Computed properties of InFeIr2 (Fm-3m)

InFeIr2 was derived from MgFeIr2 (Fm-3m) by replacing Mg by In.

The geometry is from PBEsol (VASP, 450 eV cutoff) under symmetry constraints. Single-point runs followed with the hybrid HSE06 (VASP). Values from the machine-learned potential PET-OMat-S follow a separate relaxation.

Computing times, on virtual CPUs of a shared Intel Xeon server
Method | k-points | One run
PBEsol (VASP) | 11×11×11 | not given
r2SCAN (GPAW) | 11×11×11 | 3 min on 8 CPUs
HSE06 (VASP) | 10×10×10 | not given
PET-OMat-S | n/a | under 1 s on 1 CPU
PBEsol+DMFT (w2dynamics) | 16×16×16 | not given
One run is the wall time to compute the 4-atom cell from scratch, at fixed geometry with those k-points, plus any analysis of its bands, orbitals and charges, which differs between methods. HSE06 (VASP) takes its exact exchange from every second k-point along each axis. DMFT's k-points and times are for primitive cells, which can have fewer atoms, and one run covers its bands and all the iterations of its loop.

HSE06 tends to make a metal's bands too wide and its moments too large, so a GGA is often nearer to measurement. The density of states is a broadened average over interpolated bands, and can be 20% or more from the value at the Fermi level itself. Bulk InFeIr2 was computed with parallel spins. At its relaxed geometry under PBEsol, one antiparallel start ends about 35 meV per magnetic atom higher, and no other order was tried.

data_InFeIr2
_symmetry_space_group_name_H-M 'Fm-3m'
_symmetry_Int_Tables_number 225
_cell_length_a 6.204
_cell_length_b 6.204
_cell_length_c 6.204
_cell_angle_alpha 90
_cell_angle_beta 90
_cell_angle_gamma 90
loop_
_atom_site_label
_atom_site_fract_x
_atom_site_fract_y
_atom_site_fract_z
In1 0 0 0
Fe1 0 0 0.5
Ir1 0.25 0.25 0.25

Formation energy (eV/atom): PBEsol gives 0.084, PET-OMat-S gives 0.051
Spin moment per atom (μB): PBEsol gives 1.08, HSE06 gives 1.24
Volume per atom (Å³): PBEsol gives 14.92, PET-OMat-S gives 15.53
Bulk modulus (GPa): PBEsol gives 226, PET-OMat-S gives 203
Density of states at E_F (states/eV per atom): PBEsol gives 0.96, HSE06 gives 0.31

It has no band gap in PBEsol, and the states at the Fermi level are mainly Fe d and Ir d. It has none in HSE06 either. r2SCAN in the program GPAW disagrees on the formation energy, giving −0.110 eV/atom. Dynamical mean-field theory (PBEsol+DMFT in w2dynamics; U = 6.6 eV and J = 0.82 eV on Fe d) describes the paramagnet at 600 K. Such results depend on U and J. The paramagnet is a bad metal, in which d electrons of Fe scatter too strongly to form quasiparticles, so it has no mass enhancement. It has unscreened d moments of up to 3.0 μB.

At 0 K, PBEsol finds no imaginary vibration at the zone centre, though r2SCAN in the program GPAW finds it unstable against strain. In PBEsol it is unstable against its elements.